Crystal record: TaNbCo6Al4 (I4/mmm)

This crystal was built from NbCo3Al2 (P4/mmm) by replacing 50% of the Nb by Ta in an ordered pattern.

The geometry is from r2SCAN (our DFT code, 500 eV cutoff) under symmetry constraints. Values from the hybrid HSE06 (our DFT code) and PBEsol (our DFT code) follow a separate relaxation.

Computing times, on virtual CPUs of a shared AMD EPYC server
Method | k-points | One run
r2SCAN (our DFT code) | 8×8×8 | 88 s on 1 CPU
r2SCAN (VASP) | 8×8×8 | not given
PBEsol (our DFT code) | 8×8×8 | 62 s on 1 CPU
r2SCAN+rVV10 (our DFT code) | 8×8×8 | 59 s on 1 CPU
TM (VASP) | 8×8×8 | not given
HSE06 (our DFT code) | 8×8×8 | 69 s on 12 CPUs
One run is the wall time to compute the 12-atom cell from scratch, at fixed geometry with those k-points, plus any analysis of its bands, orbitals and charges, which differs between methods.

The properties listed below are for a state with no moment on Co. HSE06 tends to make a metal's bands too wide and its moments too large, so a GGA is often nearer to measurement. The density of states is a broadened average over interpolated bands, and can be 20% or more from the value at the Fermi level itself.

Property | Method and value
Formation energy (eV/atom) | r2SCAN gives −0.377, HSE06 gives −0.249, PBEsol gives −0.474
Volume per atom (Å³) | r2SCAN gives 12.12, HSE06 gives 11.96, PBEsol gives 12.04
Bulk modulus (GPa) | PBEsol gives 209
Density of states within 0.4 eV of E_F (states/eV per atom) | r2SCAN gives 0.50, HSE06 gives 0.34, PBEsol gives 0.59
Shear modulus (GPa) | PBEsol gives 114
Debye temperature from elasticity (K) | PBEsol gives 531

It has no band gap in r2SCAN. It has none in HSE06 either.

At 0 K, r2SCAN finds no imaginary vibration at the zone centre.

The crystal is tetragonal (I4/mmm). Its primitive cell in POSCAR format:
TaNbCo6Al4
1.0
-2.784 2.784 0
-2.784 -2.784 0
2.784 0 9.3827
Al Co Ta Nb
4 6 1 1
Direct
0.1726 0.1726 0.3452
0.6726 0.6726 0.3452
0.3274 0.3274 0.6548
0.8274 0.8274 0.6548
0.25 0.75 0.5
0.75 0.25 0.5
0.0962 0.5962 0.1924
0.5962 0.0962 0.1924
0.4038 0.9038 0.8076
0.9038 0.4038 0.8076
0 0 0
0.5 0.5 0